ScSn2Ge (Cmcm)

This crystal was built from EuGe3 (P63/mmc) by replacing Eu by Sc, then replacing 66.7% of the Ge by Sn in an ordered pattern.

Method
VASP relaxed the cell in r2SCAN, with PBE PAW potentials (Sc_sv, Ge_d, Sn_d), a 500 eV cutoff, Gaussian smearing of 0.1 eV. That geometry also served for the hybrid HSE06 (VASP). A copy was also relaxed with PBEsol (VASP) and the machine-learned potential PET-MAD-S 1.6.

Computing times, on virtual CPUs of a shared Intel Xeon server
Method | k-points | One run
r2SCAN (VASP) | 8×8×8 | not given
r2SCAN (GPAW) | 8×8×8 | 5.3 min on 8 CPUs
PBEsol (VASP) | 8×8×8 | not given
MVS (VASP) | 8×8×8 | not given
LAK (VASP) | 8×8×8 | not given
HSE06 (VASP) | 6×6×6 | not given
PET-MAD-S 1.6 | n/a | under 1 s on 1 CPU
One run is the wall time to compute the 8-atom cell from scratch, at fixed geometry with those k-points, plus any analysis of its bands, orbitals and charges, which differs between methods. HSE06 (VASP) takes its exact exchange from every second k-point along each axis.

A machine-learned potential finds that this structure, once disturbed, distorts and gains at least 8 meV per atom. HSE06 tends to make a metal's bands too wide and its moments too large, so a GGA is often nearer to measurement. The density of states is a broadened average over interpolated bands, and can be 20% or more from the value at the Fermi level itself.

Structure
The crystal is orthorhombic (Cmcm). Its primitive cell in fractional coordinates:
a, b, c = 6.342, 5.9, 5.655 Å; α, β, γ = 90°, 90°, 117.72°
Sn 0.9089 0.7079 0.25
Sn 0.0911 0.2921 0.75
Sn 0.0911 0.799 0.75
Sn 0.9089 0.201 0.25
Ge 0.4916 0.2458 0.25
Ge 0.5084 0.7542 0.75
Sc 0.4041 0.7021 0.25
Sc 0.5959 0.2979 0.75

Properties
Property | r2SCAN | HSE06 | PBEsol | PET-MAD-S 1.6
Formation energy (eV/atom) | −0.256 | n/a | −0.336 | −0.278
Volume per atom (Å³) | 23.42 | n/a | 22.30 | 23.48
Bulk modulus (GPa) | n/a | n/a | n/a | 61
Density of states within 0.4 eV of E_F (states/eV per atom) | 0.36 | 0.29 | 0.45 | n/a

It has no band gap in r2SCAN, and the states at the Fermi level are mainly Sc d and Sn p. It has none in HSE06 either.

Stability
At 0 K, PET-MAD-S 1.6 finds no imaginary vibration in a supercell of 64 atoms.